Relaxed structures: ZnTiO3

The Ti and Zn atoms of ZnTiO3 were arranged in different patterns on the sites that they share. All patterns used one cell of 20 atoms with 8 of these sites, and the atoms and the lattice relaxed.

ZnTiO3 (R-3), R-3 order with 25% unlike pairs, relaxed in HSE06 (VASP):
{"group": "R-3", "cell": {"a": 5.073, "c": 13.932}, "sites": [["O", "18f", 0.0157, 0.3721, 0.9217], ["Ti", "6c", 0, 0, 0.3533], ["Zn", "6c", 0, 0, 0.1388]]}

ZnTiO3 (R-3), R-3 order with 25% unlike pairs, relaxed in PBEsol (VASP):
{"group": "R-3", "cell": {"a": 5.068, "c": 13.84}, "sites": [["O", "18f", 0.0169, 0.3707, 0.9209], ["Ti", "6c", 0, 0, 0.3539], ["Zn", "6c", 0, 0, 0.1394]]}

ZnTiO3 (R-3), R-3 order with 25% unlike pairs, relaxed in r2SCAN (VASP):
{"group": "R-3", "cell": {"a": 5.081, "c": 13.895}, "sites": [["O", "18f", 0.0167, 0.3704, 0.9209], ["Ti", "6c", 0, 0, 0.3537], ["Zn", "6c", 0, 0, 0.1395]]}

ZnTiO3 (R3c), relaxed in HSE06 (VASP):
{"group": "R3c", "cell": {"a": 5.088, "c": 13.735}, "sites": [["O", "18b", 0.0459, 0.3424, 0.9134], ["Ti", "6a", 0, 0, 0.3503], ["Zn", "6a", 0, 0, 0.1296]]}

ZnTiO3 (R32), relaxed in HSE06 (VASP):
{"group": "R32", "cell": {"a": 5.122, "c": 13.745}, "sites": [["O", "9d", 0, 0.2827, 0], ["O", "9e", 0, 0.6617, 0.5], ["Ti", "6c", 0, 0, 0.1034], ["Zn", "6c", 0, 0, 0.3844]]}

ZnTiO3 (R32), relaxed in PBEsol (VASP):
{"group": "R32", "cell": {"a": 5.107, "c": 13.733}, "sites": [["O", "9d", 0, 0.285, 0], ["O", "9e", 0, 0.666, 0.5], ["Ti", "6c", 0, 0, 0.1034], ["Zn", "6c", 0, 0, 0.3856]]}

ZnTiO3 (R32), relaxed in r2SCAN (VASP):
{"group": "R32", "cell": {"a": 5.119, "c": 13.772}, "sites": [["O", "9d", 0, 0.2853, 0], ["O", "9e", 0, 0.6665, 0.5], ["Ti", "6c", 0, 0, 0.1032], ["Zn", "6c", 0, 0, 0.3858]]}

ZnTiO3 (R-3), R-3 order with 38% unlike pairs, relaxed in HSE06 (VASP):
{"group": "R-3", "cell": {"a": 5.08, "c": 28.106}, "sites": [["O", "18f", 0.0049, 0.6443, 0.2897], ["O", "18f", 0.0219, 0.3809, 0.5391], ["Ti", "6c", 0, 0, 0.0695], ["Ti", "6c", 0, 0, 0.178], ["Zn", "6c", 0, 0, 0.3223], ["Zn", "6c", 0, 0, 0.4254]]}

ZnTiO3 (R-3), R-3 order with 38% unlike pairs, relaxed in PBEsol (VASP):
{"group": "R-3", "cell": {"a": 5.068, "c": 27.985}, "sites": [["O", "18f", 0.0073, 0.647, 0.2901], ["O", "18f", 0.0223, 0.3785, 0.5395], ["Ti", "6c", 0, 0, 0.0695], ["Ti", "6c", 0, 0, 0.178], ["Zn", "6c", 0, 0, 0.3225], ["Zn", "6c", 0, 0, 0.4254]]}

ZnTiO3 (R-3), R-3 order with 38% unlike pairs, relaxed in r2SCAN (VASP):
{"group": "R-3", "cell": {"a": 5.083, "c": 28.06}, "sites": [["O", "18f", 0.0073, 0.6471, 0.29], ["O", "18f", 0.0223, 0.378, 0.5394], ["Ti", "6c", 0, 0, 0.0694], ["Ti", "6c", 0, 0, 0.178], ["Zn", "6c", 0, 0, 0.3224], ["Zn", "6c", 0, 0, 0.4253]]}
